Computed properties of BeZn4Se4Te (Cm)

This crystal was modelled from MgZn4Se4Te (Cm; itself made from ZnSe by substitution) by replacing Mg by Be.

We optimised the atoms and lattice with plane-wave r2SCAN in our DFT code, keeping the symmetry. For comparison we relaxed it with the hybrid HSE06 (our DFT code), PBEsol (our DFT code) and the hybrid r2SCANh+SOC (our DFT code).

Computing times, on virtual CPUs of a shared AMD EPYC server
Method | k-points | One run
r2SCAN (our DFT code) | 6×6×6 | 3.6 min on 1 CPU
PBEsol (our DFT code) | 6×6×6 | 2.4 min on 1 CPU
mTASK (VASP) | 6×6×6 | not given
HSE06 (our DFT code) | 4×4×4 | 3.4 min on 2 CPUs
r2SCANh+SOC (our DFT code) | 4×4×4 | 4.2 min on 16 CPUs
One run is the wall time to compute the 10-atom cell from scratch, at fixed geometry with those k-points, plus any analysis of its bands, orbitals and charges, which differs between methods. Semilocal runs correct the energies, forces and stresses of HSE06 (our DFT code) and r2SCANh+SOC (our DFT code) for a coarse k-mesh, and a single run's time leaves them out.

r2SCANh is a global hybrid on r2SCAN. The HSE06 k-mesh is coarse, which can put its gap about 0.05 eV off.

The crystal is monoclinic (Cm). Its primitive cell in fractional coordinates:
a, b, c = 4, 6.905, 8.965 Å; α, β, γ = 74.96°, 102.89°, 106.84°
Be 0.1983 0.6014 0.7952
Zn 0.9937 0.9882 0.9991
Zn 0.6135 0.814 0.4129
Zn 0.7853 0.4 0.1705
Zn 0.4087 0.197 0.6203
Se 0.5935 0.0375 0.1495
Se 0.2079 0.8439 0.5718
Se 0.7851 0.6494 0.9209
Se 0.0167 0.2705 0.7629
Te 0.3974 0.448 0.3469

Be has 4 Se at 2.25 to 2.34 Å.

Property | r2SCAN | HSE06 | PBEsol | r2SCANh+SOC
Band gap (eV) | 1.87 | 2.26 | 1.30 | 2.36
Formation energy (eV/atom) | −0.773 | −0.797 | −0.610 | n/a
Volume per atom (Å³) | 22.59 | 22.87 | 22.16 | 22.56
Mean static permittivity | 9.6 | n/a | n/a | n/a
Bulk modulus (GPa) | n/a | n/a | 64 | n/a
Harmonic-mean electron mass (m_e) | 0.146 | 0.148 | 0.118 | n/a
Long-wavelength refractive index | 2.57 | n/a | n/a | n/a

In r2SCAN the conduction edge is mainly Zn s and Se s.

At 0 K, r2SCAN finds no imaginary vibration at the zone centre.